Relaxed structures: La2W2O9

In La2W2O9, one La atom in 4 (site 1 of 2) was replaced by Sc, Ti or Y. All runs used one cell of 26 atoms, in which the atoms and the lattice relaxed.

Sc substituting for La (site 1 of 2) in La2W2O9 (P-1), 1 in 4, relaxed in HSE06:
26
Lattice="-7.0166 -0.2347 -0.0472 -0.9313 -2.5273 -6.7603 -0.8373 -7.3964 -0.0579" pbc="T T T"
O -5.909 -8.659 -6.502
O -6.34 -3.615 -6.297
O -2.585 -6.327 -6.177
O -8.438 -8.762 -5.431
W -3.447 -4.684 -5.391
Sc -7.846 -6.738 -5.152
La -3.906 -8.155 -5.084
W -6.155 -2.392 -5.018
O -4.673 -5.772 -4.764
O -4.14 -3.062 -4.805
O -1.846 -4.567 -4.529
O -6.281 -8.209 -4.121
O -6.54 -3.214 -3.489
O -2.074 -6.906 -3.386
O -2.629 -1.779 -2.877
O -6.771 -5.692 -2.306
O -4.546 -7.059 -2.05
O -4.024 -4.251 -1.987
W -2.618 -7.71 -1.895
La -1.417 -3.705 -1.89
La -4.991 -1.846 -1.803
O -0.409 -1.418 -1.464
W -5.281 -5.397 -1.391
O -2.407 -6.446 -0.645
O -6.156 -3.995 -0.408
O -2.777 -1.701 -0.391

Sc substituting for La (site 1 of 2) in La2W2O9 (P-1), 1 in 4, relaxed in PBEsol:
26
Lattice="-6.9662 -0.2132 -0.0166 -0.8887 -2.5021 -6.6878 -0.8107 -7.3302 -0.053" pbc="T T T"
O -5.81 -8.633 -6.441
O -6.287 -3.649 -6.197
O -2.512 -6.226 -6.083
O -8.35 -8.662 -5.383
W -3.373 -4.622 -5.29
La -3.836 -8.043 -5.006
Sc -7.688 -6.656 -4.988
W -6.095 -2.37 -4.962
O -4.626 -5.709 -4.666
O -4.095 -2.993 -4.693
O -1.783 -4.48 -4.394
O -6.227 -8.053 -4.079
O -2.025 -6.858 -3.372
O -6.468 -3.148 -3.385
O -2.578 -1.794 -2.841
O -6.719 -5.652 -2.347
O -4.491 -7.011 -2.073
O -3.962 -4.192 -1.977
La -1.388 -3.702 -1.853
W -2.564 -7.642 -1.847
La -4.93 -1.843 -1.783
W -5.232 -5.35 -1.395
O -0.369 -1.403 -1.396
O -2.369 -6.304 -0.646
O -6.112 -3.98 -0.387
O -2.762 -1.619 -0.363

Sc substituting for La (site 1 of 2) in La2W2O9 (P-1), 1 in 4, relaxed in r2SCAN:
26
Lattice="-7.0229 -0.2022 -0.0177 -0.8924 -2.5195 -6.7343 -0.8056 -7.3321 -0.0727" pbc="T T T"
O -5.846 -8.679 -6.518
O -6.339 -3.679 -6.203
O -2.521 -6.226 -6.134
O -8.396 -8.683 -5.446
W -3.402 -4.617 -5.337
La -3.851 -8.068 -5.067
Sc -7.739 -6.652 -5.073
W -6.155 -2.387 -4.983
O -4.646 -5.718 -4.731
O -4.143 -3.012 -4.708
O -1.812 -4.464 -4.448
O -6.271 -8.066 -4.151
O -2.011 -6.863 -3.415
O -6.531 -3.15 -3.407
O -2.585 -1.786 -2.845
O -6.752 -5.679 -2.341
O -4.491 -6.992 -2.123
O -4.006 -4.187 -1.984
W -2.555 -7.633 -1.893
La -1.412 -3.746 -1.873
La -4.977 -1.821 -1.779
W -5.26 -5.365 -1.41
O -0.376 -1.385 -1.397
O -2.368 -6.274 -0.711
O -6.142 -3.987 -0.393
O -2.781 -1.579 -0.349

Sc substituting for La (site 1 of 2) in La2W2O9 (P-1), 1 in 4, relaxed in r2SCAN+D3(BJ):
26
Lattice="-6.9965 -0.1747 -0.0075 -0.87 -2.5015 -6.6975 -0.7752 -7.2772 -0.0748" pbc="T T T"
O -5.796 -8.649 -6.503
O -2.472 -6.15 -6.091
O -6.312 -3.698 -6.124
O -8.336 -8.607 -5.425
W -3.365 -4.561 -5.292
La -3.802 -7.995 -5.038
Sc -7.643 -6.563 -5.028
W -6.135 -2.368 -4.946
O -4.614 -5.668 -4.703
O -4.127 -2.969 -4.649
O -1.786 -4.389 -4.397
O -6.217 -7.974 -4.143
O -1.959 -6.806 -3.413
O -6.5 -3.097 -3.352
O -2.548 -1.774 -2.818
O -6.708 -5.641 -2.358
O -4.435 -6.928 -2.15
O -3.973 -4.136 -1.979
W -2.498 -7.564 -1.884
La -1.397 -3.743 -1.854
La -4.945 -1.798 -1.757
W -5.222 -5.326 -1.419
O -0.35 -1.349 -1.359
O -2.335 -6.169 -0.733
O -6.102 -3.958 -0.39
O -2.766 -1.515 -0.332

Ti substituting for La (site 1 of 2) in La2W2O9 (P-1), 1 in 4, spin-polarized, relaxed in HSE06:
26
Lattice="-6.9947 -0.1281 -0.006 -0.8532 -2.57 -6.7716 -0.722 -7.3206 -0.1368" pbc="T T T"
O -5.756 -8.728 -6.612
O -6.346 -3.809 -6.175
O -2.32 -6.161 -6.116
O -8.247 -8.751 -5.572
W -3.281 -4.639 -5.379
La -3.717 -8.102 -5.178
Ti -7.519 -6.931 -5.203
W -6.078 -2.511 -5.023
O -4.505 -5.752 -4.784
O -4.179 -2.996 -4.765
O -6.204 -8.022 -4.26
O -1.917 -4.209 -4.335
O -1.872 -6.869 -3.548
O -6.481 -3.109 -3.392
O -2.608 -1.709 -2.847
O -6.665 -5.595 -2.364
O -4.396 -6.923 -2.175
W -2.445 -7.561 -2.009
O -3.966 -4.093 -1.977
La -1.371 -3.716 -1.907
La -4.936 -1.771 -1.776
W -5.183 -5.323 -1.453
O -0.36 -1.326 -1.448
O -2.269 -6.16 -0.866
O -6.068 -3.987 -0.388
O -2.719 -1.489 -0.333

Ti substituting for La (site 1 of 2) in La2W2O9 (P-1), 1 in 4, spin-polarized, relaxed in PBEsol:
26
Lattice="-6.9619 -0.101 -0.0097 -0.8432 -2.5524 -6.7035 -0.6912 -7.2765 -0.136" pbc="T T T"
O -5.693 -8.76 -6.576
O -2.298 -6.107 -6.072
O -6.334 -3.877 -6.077
O -8.172 -8.661 -5.554
W -3.238 -4.583 -5.322
La -3.701 -8.007 -5.127
Ti -7.495 -6.924 -5.137
W -6.04 -2.525 -4.986
O -4.477 -5.702 -4.721
O -4.162 -2.96 -4.657
O -1.862 -4.137 -4.284
O -6.152 -7.918 -4.238
O -1.797 -6.795 -3.552
O -6.464 -3.036 -3.299
O -2.559 -1.703 -2.844
O -6.631 -5.54 -2.373
O -4.345 -6.873 -2.234
W -2.396 -7.493 -1.987
O -3.932 -4.018 -1.972
La -1.363 -3.699 -1.887
La -4.895 -1.756 -1.769
W -5.134 -5.291 -1.458
O -0.324 -1.279 -1.395
O -2.263 -6.034 -0.866
O -6.009 -3.997 -0.314
O -2.716 -1.413 -0.34

Ti substituting for La (site 1 of 2) in La2W2O9 (P-1), 1 in 4, spin-polarized, relaxed in r2SCAN:
26
Lattice="-7.007 -0.1065 -0.004 -0.8451 -2.5576 -6.7567 -0.7011 -7.2893 -0.1367" pbc="T T T"
O -5.758 -8.758 -6.632
O -2.305 -6.108 -6.106
O -6.379 -3.865 -6.107
O -8.232 -8.689 -5.568
W -3.271 -4.593 -5.366
La -3.708 -8.053 -5.165
Ti -7.498 -6.873 -5.174
W -6.103 -2.513 -5.011
O -4.502 -5.714 -4.768
O -4.2 -2.967 -4.716
O -6.188 -7.944 -4.268
O -1.896 -4.138 -4.332
O -1.826 -6.807 -3.553
O -6.494 -3.059 -3.344
O -2.573 -1.705 -2.841
O -6.661 -5.584 -2.394
O -4.357 -6.879 -2.229
W -2.408 -7.51 -2.007
O -3.959 -4.054 -1.981
La -1.373 -3.729 -1.897
La -4.932 -1.754 -1.764
W -5.178 -5.307 -1.469
O -0.336 -1.287 -1.409
O -2.26 -6.079 -0.866
O -6.061 -3.988 -0.373
O -2.737 -1.433 -0.328

Ti substituting for La (site 1 of 2) in La2W2O9 (P-1), 1 in 4, spin-polarized, relaxed in r2SCAN+D3(BJ):
26
Lattice="-6.9832 -0.0916 -0.0011 -0.8343 -2.5372 -6.7255 -0.6838 -7.2464 -0.1314" pbc="T T T"
O -5.734 -8.718 -6.611
O -2.28 -6.059 -6.073
O -6.36 -3.861 -6.051
O -8.194 -8.621 -5.535
W -3.249 -4.548 -5.333
La -3.682 -7.993 -5.133
Ti -7.449 -6.798 -5.145
W -6.091 -2.489 -4.98
O -4.481 -5.67 -4.741
O -4.184 -2.934 -4.68
O -1.869 -4.088 -4.312
O -6.148 -7.878 -4.249
O -1.798 -6.746 -3.534
O -6.466 -3.024 -3.307
O -2.54 -1.698 -2.824
O -6.63 -5.554 -2.401
O -4.321 -6.837 -2.238
W -2.373 -7.458 -1.993
O -3.93 -4.023 -1.982
La -1.36 -3.716 -1.876
La -4.908 -1.74 -1.743
W -5.15 -5.277 -1.474
O -0.316 -1.263 -1.385
O -2.247 -6.021 -0.851
O -6.029 -3.955 -0.379
O -2.726 -1.407 -0.324

Y substituting for La (site 1 of 2) in La2W2O9 (P-1), 1 in 4, relaxed in HSE06:
26
Lattice="-6.9496 0.0264 0.042 -0.7472 -2.4733 -6.7507 -0.56 -7.2537 -0.0683" pbc="T T T"
O -5.721 -8.634 -6.63
O -2.168 -5.959 -6.09
O -6.215 -3.813 -5.871
O -1.233 -8.787 -5.364
W -3.184 -4.457 -5.319
La -3.475 -7.92 -5.082
Y -7.014 -5.833 -4.926
W -6.081 -2.241 -4.895
O -4.451 -5.617 -4.836
O -3.983 -2.897 -4.725
O -1.724 -4.232 -4.271
O -5.85 -7.901 -4.221
O -1.697 -6.762 -3.49
O -6.314 -2.894 -3.238
O -2.53 -1.649 -2.767
O -6.466 -5.422 -2.537
O -4.175 -6.744 -2.171
W -2.216 -7.43 -1.934
O -3.793 -4.018 -1.897
La -1.279 -3.636 -1.796
La -4.824 -1.666 -1.656
W -5.068 -5.21 -1.448
O -0.25 -1.188 -1.405
O -2.093 -5.998 -0.811
O -5.94 -3.827 -0.465
O -2.644 -1.396 -0.3

Y substituting for La (site 1 of 2) in La2W2O9 (P-1), 1 in 4, relaxed in PBEsol:
26
Lattice="-6.9131 -0.0973 -0.0067 -0.8336 -2.4212 -6.7067 -0.6861 -7.3431 0.0276" pbc="T T T"
O -5.729 -8.279 -6.329
O -6.212 -3.49 -6.212
O -2.369 -6.114 -6.022
W -3.3 -4.587 -5.296
O -8.109 -8.495 -5.209
La -3.61 -8.004 -4.953
W -6.005 -2.237 -4.943
Y -7.199 -6.356 -4.806
O -4.037 -2.907 -4.801
O -4.649 -5.654 -4.747
O -1.799 -4.318 -4.297
O -5.907 -8.065 -3.878
O -6.406 -3.077 -3.409
O -1.954 -6.751 -3.277
O -2.56 -1.717 -2.824
O -6.583 -5.578 -2.44
O -3.846 -4.188 -1.993
O -4.372 -6.952 -1.864
W -2.413 -7.6 -1.766
La -1.33 -3.642 -1.833
La -4.849 -1.822 -1.753
O -0.315 -1.325 -1.468
W -5.145 -5.277 -1.381
O -2.216 -6.301 -0.522
O -6.045 -3.817 -0.536
O -2.666 -1.647 -0.358

Y substituting for La (site 1 of 2) in La2W2O9 (P-1), 1 in 4, relaxed in r2SCAN:
26
Lattice="-6.9656 0.0285 0.0422 -0.7479 -2.4625 -6.7366 -0.559 -7.255 -0.0563" pbc="T T T"
O -5.722 -8.658 -6.62
O -2.179 -5.947 -6.069
O -6.227 -3.815 -5.862
O -1.25 -8.787 -5.36
W -3.194 -4.437 -5.293
La -3.49 -7.905 -5.063
Y -7.017 -5.825 -4.905
W -6.106 -2.234 -4.885
O -4.473 -5.604 -4.812
O -4.007 -2.883 -4.677
O -5.881 -7.88 -4.206
O -1.722 -4.211 -4.249
O -1.683 -6.756 -3.484
O -6.343 -2.89 -3.222
O -2.514 -1.656 -2.759
O -6.483 -5.432 -2.532
O -4.168 -6.741 -2.197
W -2.205 -7.426 -1.921
O -3.8 -4.01 -1.902
La -1.283 -3.649 -1.781
La -4.829 -1.66 -1.645
W -5.072 -5.219 -1.447
O -0.233 -1.175 -1.38
O -2.104 -5.977 -0.799
O -5.945 -3.839 -0.447
O -2.65 -1.368 -0.287

Y substituting for La (site 1 of 2) in La2W2O9 (P-1), 1 in 4, relaxed in r2SCAN+D3(BJ):
26
Lattice="-6.9459 0.0289 0.0393 -0.7482 -2.4488 -6.7085 -0.5569 -7.2322 -0.0499" pbc="T T T"
O -5.704 -8.635 -6.596
O -2.178 -5.922 -6.037
O -6.206 -3.802 -5.847
O -1.257 -8.76 -5.34
W -3.186 -4.412 -5.263
La -3.486 -7.869 -5.035
Y -6.998 -5.805 -4.88
W -6.096 -2.223 -4.869
O -4.467 -5.575 -4.779
O -4.002 -2.861 -4.646
O -5.878 -7.843 -4.19
O -1.714 -4.187 -4.224
O -1.678 -6.732 -3.47
O -6.329 -2.881 -3.206
O -2.496 -1.657 -2.747
O -6.471 -5.421 -2.521
O -4.156 -6.726 -2.2
W -2.194 -7.402 -1.905
O -3.788 -3.997 -1.905
La -1.277 -3.641 -1.767
La -4.812 -1.657 -1.636
W -5.054 -5.207 -1.445
O -0.222 -1.164 -1.364
O -2.107 -5.946 -0.789
O -5.924 -3.829 -0.444
O -2.64 -1.353 -0.282
